Relaxed structures: ZnSnO2

In ZnSnO2, every Zn atom was replaced by Cu or Cd. Each began in the structure of ZnSnO2, and the atoms and the lattice relaxed within its symmetry.

CdSnO2 (P4mm), held on the lattice of ZnSnO2, relaxed in PBE+D3(BJ) (VASP):
{"group": "P4mm", "cell": {"a": 3.888, "c": 4.438}, "sites": [["Cd", "1a", 0, 0, 0.2454], ["O", "2c", 0, 0.5, 0.9931], ["Sn", "1b", 0.5, 0.5, 0.7685]]}
